Relaxed structures: SnCdTe2

Films of SnCdTe2 with (11-20) faces were cut to different thicknesses. Each has the bulk's composition, and bare surfaces. Indices refer to the conventional cell of the ordered crystal (R-3m). On the cubic axes of the simpler crystal in which Cd and Sn aren't told apart, (11-20) is of the type {110}. The in-plane lattice was held at the bulk's, and all atoms relaxed.

The (11-20) surface of SnCdTe2 (R-3m), 6.5 Å film, relaxed in PBEsol (VASP):
12
Lattice="7.4556 0.0019 0 -2.555 7.1119 0 0 0 17.3651" pbc="T T F"
Sn -1.277 3.556 6.441
Te 1.467 1.712 6.553
Te 3.433 5.402 6.553
Cd 3.728 0.001 6.832
Sn 0 0 8.683
Te 5.126 1.964 8.683
Cd 2.45 3.557 8.683
Te -0.225 5.15 8.683
Cd 3.728 0.001 10.533
Te 1.467 1.712 10.812
Te 3.433 5.402 10.812
Sn -1.277 3.556 10.924

The (11-20) surface of SnCdTe2 (R-3m), 8.7 Å film, relaxed in PBEsol (VASP):
16
Lattice="7.4556 0.0019 0 -2.555 7.1119 0 0 0 19.5476" pbc="T T F"
Te 1.354 1.561 6.163
Te 3.547 5.553 6.163
Sn -1.277 3.556 6.637
Cd 3.728 0.001 6.991
Cd 2.45 3.557 7.82
Sn 0 0 8.289
Te 4.886 1.946 8.699
Te 0.015 5.168 8.699
Te 1.292 1.612 10.849
Te 3.608 5.502 10.849
Sn -1.277 3.556 11.259
Cd 3.728 0.001 11.728
Cd 2.45 3.557 12.556
Sn 0 0 12.91
Te 4.824 1.997 13.385
Te 0.076 5.117 13.385
